Relaxed structures: Bi

Biaxial strain was applied to pure Bi in the (11-20) plane. Positive strain is tensile. The atoms and the rest of the lattice relaxed, so that the only stress is the imposed one.

Bi (R-3m), relaxed in mBEEF (VASP):
{"group": "R-3m", "cell": {"a": 4.531, "c": 11.73}, "sites": [["Bi", "6c", 0, 0, 0.2356]]}

Bi (R-3m), relaxed in HSE12 (our DFT code):
{"group": "R-3m", "cell": {"a": 4.499, "c": 12.334}, "sites": [["Bi", "6c", 0, 0, 0.2313]]}

Bi (R-3m), -1.6% biaxial strain in the (11-20) plane, relaxed in r2SCAN (our DFT code):
{"group": "C2/m", "cell": {"a": 7.728, "b": 4.585, "c": 4.805, "beta": 122.42}, "sites": [["Bi", "4i", 0.2347, 0, 0.6982]]}

Bi (R-3m), -1.6% biaxial strain in the (11-20) plane, relaxed in PBEsol (our DFT code):
{"group": "C2/m", "cell": {"a": 7.717, "b": 4.581, "c": 4.602, "beta": 123.99}, "sites": [["Bi", "4i", 0.2403, 0, 0.7132]]}

Bi (R-3m), -1.6% biaxial strain in the (11-20) plane, relaxed in LDA (VASP):
{"group": "C2/m", "cell": {"a": 7.689, "b": 4.564, "c": 4.562, "beta": 124.19}, "sites": [["Bi", "4i", 0.2409, 0, 0.7156]]}

Bi (R-3m), -1.6% biaxial strain in the (11-20) plane, relaxed in mBEEF (VASP):
{"group": "C2/m", "cell": {"a": 7.721, "b": 4.579, "c": 4.63, "beta": 123.78}, "sites": [["Bi", "4i", 0.2395, 0, 0.7107]]}

Bi (R-3m), -1.6% biaxial strain in the (11-20) plane, relaxed in HSE06 (our DFT code):
{"group": "C2/m", "cell": {"a": 7.693, "b": 4.562, "c": 4.765, "beta": 122.56}, "sites": [["Bi", "4i", 0.2348, 0, 0.6989]]}

Bi (R-3m), -1.6% biaxial strain in the (11-20) plane, relaxed in HSE12 (our DFT code):
{"group": "C2/m", "cell": {"a": 7.667, "b": 4.54, "c": 4.794, "beta": 122.21}, "sites": [["Bi", "4i", 0.2338, 0, 0.6967]]}

Bi (R-3m), -0.8% biaxial strain in the (11-20) plane, relaxed in r2SCAN (our DFT code):
{"group": "C2/m", "cell": {"a": 7.791, "b": 4.561, "c": 4.844, "beta": 122.42}, "sites": [["Bi", "4i", 0.2332, 0, 0.6966]]}

Bi (R-3m), -0.8% biaxial strain in the (11-20) plane, relaxed in PBEsol (our DFT code):
{"group": "C2/m", "cell": {"a": 7.78, "b": 4.555, "c": 4.639, "beta": 123.99}, "sites": [["Bi", "4i", 0.2386, 0, 0.7115]]}

Bi (R-3m), -0.8% biaxial strain in the (11-20) plane, relaxed in LDA (VASP):
{"group": "C2/m", "cell": {"a": 7.752, "b": 4.539, "c": 4.599, "beta": 124.19}, "sites": [["Bi", "4i", 0.2395, 0, 0.7141]]}

Bi (R-3m), -0.8% biaxial strain in the (11-20) plane, relaxed in mBEEF (VASP):
{"group": "C2/m", "cell": {"a": 7.784, "b": 4.557, "c": 4.667, "beta": 123.78}, "sites": [["Bi", "4i", 0.2379, 0, 0.7086]]}

Bi (R-3m), -0.8% biaxial strain in the (11-20) plane, relaxed in HSE06 (our DFT code):
{"group": "C2/m", "cell": {"a": 7.755, "b": 4.535, "c": 4.804, "beta": 122.56}, "sites": [["Bi", "4i", 0.2333, 0, 0.6974]]}

Bi (R-3m), -0.8% biaxial strain in the (11-20) plane, relaxed in HSE12 (our DFT code):
{"group": "C2/m", "cell": {"a": 7.729, "b": 4.516, "c": 4.833, "beta": 122.21}, "sites": [["Bi", "4i", 0.2323, 0, 0.6952]]}

Bi (R-3m), +0.8% biaxial strain in the (11-20) plane, relaxed in r2SCAN (our DFT code):
{"group": "C2/m", "cell": {"a": 7.917, "b": 4.51, "c": 4.922, "beta": 122.42}, "sites": [["Bi", "4i", 0.2302, 0, 0.6932]]}

Bi (R-3m), +0.8% biaxial strain in the (11-20) plane, relaxed in PBEsol (our DFT code):
{"group": "C2/m", "cell": {"a": 7.905, "b": 4.501, "c": 4.714, "beta": 123.99}, "sites": [["Bi", "4i", 0.2347, 0, 0.7081]]}

Bi (R-3m), +0.8% biaxial strain in the (11-20) plane, relaxed in LDA (VASP):
{"group": "C2/m", "cell": {"a": 7.877, "b": 4.482, "c": 4.673, "beta": 124.19}, "sites": [["Bi", "4i", 0.2355, 0, 0.7107]]}

Bi (R-3m), +0.8% biaxial strain in the (11-20) plane, relaxed in mBEEF (VASP):
{"group": "C2/m", "cell": {"a": 7.91, "b": 4.505, "c": 4.742, "beta": 123.78}, "sites": [["Bi", "4i", 0.2335, 0, 0.7046]]}

Bi (R-3m), +0.8% biaxial strain in the (11-20) plane, relaxed in HSE06 (our DFT code):
{"group": "C2/m", "cell": {"a": 7.88, "b": 4.493, "c": 4.881, "beta": 122.56}, "sites": [["Bi", "4i", 0.2306, 0, 0.6941]]}

Bi (R-3m), +0.8% biaxial strain in the (11-20) plane, relaxed in HSE12 (our DFT code):
{"group": "C2/m", "cell": {"a": 7.854, "b": 4.475, "c": 4.911, "beta": 122.21}, "sites": [["Bi", "4i", 0.2299, 0, 0.6919]]}

Bi (R-3m), +1.6% biaxial strain in the (11-20) plane, relaxed in r2SCAN (our DFT code):
{"group": "C2/m", "cell": {"a": 7.98, "b": 4.488, "c": 4.961, "beta": 122.42}, "sites": [["Bi", "4i", 0.2288, 0, 0.6914]]}

Bi (R-3m), +1.6% biaxial strain in the (11-20) plane, relaxed in PBEsol (our DFT code):
{"group": "C2/m", "cell": {"a": 7.968, "b": 4.475, "c": 4.751, "beta": 123.99}, "sites": [["Bi", "4i", 0.233, 0, 0.7064]]}

Bi (R-3m), +1.6% biaxial strain in the (11-20) plane, relaxed in LDA (VASP):
{"group": "C2/m", "cell": {"a": 7.939, "b": 4.457, "c": 4.71, "beta": 124.19}, "sites": [["Bi", "4i", 0.2337, 0, 0.709]]}

Bi (R-3m), +1.6% biaxial strain in the (11-20) plane, relaxed in mBEEF (VASP):
{"group": "C2/m", "cell": {"a": 7.972, "b": 4.482, "c": 4.78, "beta": 123.78}, "sites": [["Bi", "4i", 0.2317, 0, 0.7026]]}

Bi (R-3m), +1.6% biaxial strain in the (11-20) plane, relaxed in HSE06 (our DFT code):
{"group": "C2/m", "cell": {"a": 7.943, "b": 4.472, "c": 4.92, "beta": 122.56}, "sites": [["Bi", "4i", 0.2293, 0, 0.6924]]}

Bi (R-3m), +1.6% biaxial strain in the (11-20) plane, relaxed in HSE12 (our DFT code):
{"group": "C2/m", "cell": {"a": 7.916, "b": 4.456, "c": 4.95, "beta": 122.21}, "sites": [["Bi", "4i", 0.2286, 0, 0.6902]]}

Bi (R-3m), +1.6% biaxial strain in the (11-20) plane, other dimensions held, relaxed in r2SCAN (our DFT code):
{"group": "C2/m", "cell": {"a": 7.98, "b": 4.535, "c": 4.961, "beta": 122.42}, "sites": [["Bi", "4i", 0.2291, 0, 0.6904]]}

Bi (R-3m), +1.6% biaxial strain in the (11-20) plane, other dimensions held, relaxed in PBEsol (our DFT code):
{"group": "C2/m", "cell": {"a": 7.968, "b": 4.528, "c": 4.751, "beta": 123.99}, "sites": [["Bi", "4i", 0.2336, 0, 0.705]]}

Bi (R-3m), +1.6% biaxial strain in the (11-20) plane, other dimensions held, relaxed in LDA (VASP):
{"group": "C2/m", "cell": {"a": 7.939, "b": 4.512, "c": 4.71, "beta": 124.19}, "sites": [["Bi", "4i", 0.2344, 0, 0.7078]]}

Bi (R-3m), +1.6% biaxial strain in the (11-20) plane, other dimensions held, relaxed in mBEEF (VASP):
{"group": "C2/m", "cell": {"a": 7.972, "b": 4.53, "c": 4.78, "beta": 123.78}, "sites": [["Bi", "4i", 0.2323, 0, 0.7015]]}

Bi (R-3m), +1.6% biaxial strain in the (11-20) plane, other dimensions held, relaxed in HSE06 (our DFT code):
{"group": "C2/m", "cell": {"a": 7.943, "b": 4.514, "c": 4.92, "beta": 122.56}, "sites": [["Bi", "4i", 0.2295, 0, 0.6915]]}

Bi (R-3m), +1.6% biaxial strain in the (11-20) plane, other dimensions held, relaxed in HSE12 (our DFT code):
{"group": "C2/m", "cell": {"a": 7.916, "b": 4.498, "c": 4.95, "beta": 122.21}, "sites": [["Bi", "4i", 0.2288, 0, 0.6893]]}
